Relaxed structures: Li

The outermost plane of Li on both faces of a (0001) film of Li was replaced by Mg, Mn or Ag. The film has 6 atoms in its cell. They relaxed, at the in-plane lattice that an earlier step gave it.

A (0001) film of Li, about 15 Å thick, relaxed in PBEsol (VASP):
6
Lattice="3.0574 0 0 -1.5287 2.6478 0 0 0 25.3882" pbc="T T F"
Li 0 0 6.563
Li 0 1.765 8.962
Li 1.529 0.883 11.451
Li 0 1.765 13.937
Li 1.529 0.883 16.427
Li 0 0 18.826

A (0001) film of Li, about 15 Å thick, relaxed in LDA (GPAW):
6
Lattice="3.0574 0 0 -1.5287 2.6478 0 0 0 25.3882" pbc="T T F"
Li 0 0 6.738
Li 0 1.765 9.061
Li 1.529 0.883 11.48
Li 0 1.765 13.908
Li 1.529 0.883 16.328
Li 0 0 18.65

A (0001) film of Li, about 15 Å thick, relaxed in AM05 (SIESTA):
6
Lattice="3.0574 0 0 -1.5287 2.6478 0 0 0 25.3882" pbc="T T F"
Li 0 0 6.578
Li 0 1.765 8.978
Li 1.529 0.883 11.449
Li 0 1.765 13.94
Li 1.529 0.883 16.41
Li 0 0 18.81

A (0001) film of Li, about 15 Å thick, with Mg for the outermost Li, relaxed in PBEsol (VASP):
6
Lattice="3.0574 0 0 -1.5287 2.6478 0 0 0 25.261" pbc="T T F"
Mg 0 0 6.337
Li 0 1.765 8.862
Li 1.529 0.883 11.364
Li 0 1.765 13.897
Li 1.529 0.883 16.399
Mg 0 0 18.924

A (0001) film of Li, about 15 Å thick, with Mg for the outermost Li, relaxed in LDA (GPAW):
6
Lattice="3.0574 0 0 -1.5287 2.6478 0 0 0 25.261" pbc="T T F"
Mg 0 0 6.513
Li 0 1.765 8.984
Li 1.529 0.883 11.403
Li 0 1.765 13.858
Li 1.529 0.883 16.277
Mg 0 0 18.748

A (0001) film of Li, about 15 Å thick, with Mg for the outermost Li, relaxed in AM05 (SIESTA):
6
Lattice="3.0574 0 0 -1.5287 2.6478 0 0 0 25.261" pbc="T T F"
Mg 0 0 6.339
Li 0 1.765 8.892
Li 1.529 0.883 11.373
Li 0 1.765 13.888
Li 1.529 0.883 16.369
Mg 0 0 18.922

A (0001) film of Li, about 15 Å thick, with Mn for the outermost Li, spin-polarized, relaxed in PBEsol (VASP):
6
Lattice="3.0574 0 0 -1.5287 2.6478 0 0 0 25.261" pbc="T T F"
Mn 0 0 6.749
Li 0 1.765 8.907
Li 1.529 0.883 11.404
Li 0 1.765 13.857
Li 1.529 0.883 16.354
Mn 0 0 18.512

A (0001) film of Li, about 15 Å thick, with Mn for the outermost Li, spin-polarized, relaxed in LDA (GPAW):
6
Lattice="3.0574 0 0 -1.5287 2.6478 0 0 0 25.261" pbc="T T F"
Mn 0 0 6.93
Li 0 1.765 9
Li 1.529 0.883 11.433
Li 0 1.765 13.828
Li 1.529 0.883 16.261
Mn 0 0 18.331

A (0001) film of Li, about 15 Å thick, with Mn for the outermost Li, spin-polarized, relaxed in AM05 (SIESTA):
6
Lattice="3.0574 0 0 -1.5287 2.6478 0 0 0 25.261" pbc="T T F"
Mn 0 0 6.75
Li 0 1.765 8.934
Li 1.529 0.883 11.4
Li 0 1.765 13.861
Li 1.529 0.883 16.327
Mn 0 0 18.511

A (0001) film of Li, about 15 Å thick, with Ag for the outermost Li, relaxed in PBEsol (VASP):
6
Lattice="3.0574 0 0 -1.5287 2.6478 0 0 0 25.261" pbc="T T F"
Ag 0 0 6.793
Li 0 1.765 8.818
Li 1.529 0.883 11.373
Li 0 1.765 13.888
Li 1.529 0.883 16.443
Ag 0 0 18.468

A (0001) film of Li, about 15 Å thick, with Ag for the outermost Li, relaxed in LDA (GPAW):
6
Lattice="3.0574 0 0 -1.5287 2.6478 0 0 0 25.261" pbc="T T F"
Ag 0 0 6.969
Li 0 1.765 8.918
Li 1.529 0.883 11.41
Li 0 1.765 13.851
Li 1.529 0.883 16.343
Ag 0 0 18.292

A (0001) film of Li, about 15 Å thick, with Ag for the outermost Li, relaxed in AM05 (SIESTA):
6
Lattice="3.0574 0 0 -1.5287 2.6478 0 0 0 25.261" pbc="T T F"
Ag 0 0 6.81
Li 0 1.765 8.865
Li 1.529 0.883 11.376
Li 0 1.765 13.885
Li 1.529 0.883 16.396
Ag 0 0 18.451
